Crystal record: Cd2Ti4SiC (P2/c)

Cd2Ti4SiC was built from MgTi2C (R-3m) by replacing Mg by Cd, then making a 2 + 2 superlattice of C and Si (11-20) planes (on the ordered crystal's own axes).

r2SCAN: meta-GGA DFT (VASP), gave the structure
PBEsol: plane-wave DFT (GPAW), relaxed for itself
PET-OMAD-S: machine-learned potential, relaxed for itself

Computing times, on virtual CPUs of a shared AMD EPYC server
Method | k-points | One run
r2SCAN (VASP) | 6×5×4 | not given
PBEsol (GPAW) | 6×5×4 | 4.7 min on 8 CPUs
PET-OMAD-S | n/a | under 1 s on 1 CPU
One run is the wall time to compute the 16-atom cell from scratch, at fixed geometry with those k-points, plus any analysis of its bands, orbitals and charges, which differs between methods.

The formation energy's elemental references include diamond-cubic C. Optical values are for the mean permittivity over polarisations, from direct transitions, broadened by 0.1 eV or more, and lack excitons, local fields and phonons. They have a k-mesh of their own (8×8×6), which can leave them a few per cent off. Free electrons have Gaussian fillings of 0.2 eV here, and an assumed damping of 0.1 eV. In tests on known metals, the reflectance of orange or red light was typically 5 points off, but up to 30 in coloured ones such as copper and gold. In tests on known crystals, the index and extinction at 193 nm were typically 0.1 off, and at times 0.6.

data_Cd2Ti4SiC
_symmetry_space_group_name_H-M 'P2/c'
_symmetry_Int_Tables_number 13
_cell_length_a 7.56
_cell_length_b 6.845
_cell_length_c 5.509
_cell_angle_alpha 90
_cell_angle_beta 107.32
_cell_angle_gamma 90
loop_
_atom_site_label
_atom_site_fract_x
_atom_site_fract_y
_atom_site_fract_z
Si1 0.5 0.6163 0.25
C1 0.5 0.1168 0.25
Cd1 0 0.3764 0.25
Cd2 0 0.1109 0.75
Ti1 0.3191 0.3333 0.039
Ti2 0.3385 0.0994 0.5112

At 0 K, PET-OMAD-S finds it unstable, with imaginary vibration at the zone centre (down to 60i cm⁻¹).

Property | Method and value
Formation energy (eV/atom) | r2SCAN gives −0.355, PBEsol gives −0.333, PET-OMAD-S gives −0.327
Volume per atom (Å³) | r2SCAN gives 17.01, PBEsol gives 16.46, PET-OMAD-S gives 16.40
Reflectance at 589 nm (%) | r2SCAN gives 49.9, PBEsol gives 48.9
Refractive index at 589 nm | r2SCAN gives 2.99, PBEsol gives 2.99
Extinction coefficient at 193 nm | r2SCAN gives 2.27, PBEsol gives 2.19

It has no band gap in r2SCAN, and the states at the Fermi level are mainly Ti d.